Computed properties of CdPb5S2Se4 (P1)

This crystal was derived from Cd3SSe2 (Cc) by replacing 83.3% of the Cd by Hg in an ordered pattern, then replacing Hg by Pb.

Method
The geometry is from r2SCAN (VASP, 450 eV cutoff). Single-point runs followed with the hybrid HSE06 (VASP). Values from PBEsol (VASP) follow a separate relaxation.

Computing times, on virtual CPUs of a shared Intel Xeon server
Method | k-points | One run
r2SCAN (VASP) | 4×4×4 | not given
r2SCAN (GPAW) | 4×4×4 | 19 min on 8 CPUs
PBEsol (VASP) | 4×4×4 | not given
MGGAC (VASP) | 4×4×4 | not given
mBJ (VASP) | 4×4×4 | not given
revM11 (VASP) | 2×2×2 | not given
HSE06 (VASP) | 2×2×2 | not given
One run is the wall time to compute the 12-atom cell from scratch, at fixed geometry with those k-points, plus any analysis of its bands, orbitals and charges, which differs between methods.

The cell's proportions changed by 98% as it relaxed. Spin-orbit coupling is left out of the properties listed below, though the crystal holds Pb. The formation energy's elemental references include the S8 molecule.

Structure
The crystal is triclinic (P1). Its primitive cell in extended XYZ format, in Å:
12
Lattice="3.0391 -5.2646 -1.0403 6.2801 7.1318 0.5325 -3.5816 0.2492 6.4329" pbc="T T T"
S 7.322 0.902 0.162
S 6.06 3.096 3.418
Se 3.137 2.106 0.516
Se 0.688 0.074 3.4
Se 2.053 4.369 3.981
Se 2.08 -1.98 -0.228
Pb 0.443 0.651 0.432
Pb 2.209 -2.414 2.88
Pb 5.695 3.756 0.59
Pb 4.684 -0.432 -0.017
Pb 3.432 1.791 3.495
Cd 4.321 6.11 3.93

Cd has 2 S at 2.65 to 2.73 and 3 Se at 2.86 to 2.93 Å.

Properties
Property | r2SCAN | HSE06 | PBEsol
Band gap (eV) | 0.82 | 1.01 | 0.37
Formation energy (eV/atom) | −0.659 | n/a | −0.515
Volume per atom (Å³) | 27.80 | n/a | 26.74

In r2SCAN the gap is direct; the valence edge is mainly Se p and Pb s; the conduction edge is mainly Pb p. revM11 typically makes a semiconductor's gap 4.3 eV too wide. The hybrid revM11 in the program VASP disagrees on the band gap, giving 5.15 eV.

Stability
At 0 K, the machine-learned potential PET-MAD-S 1.6 finds a vibration that is very soft or unstable.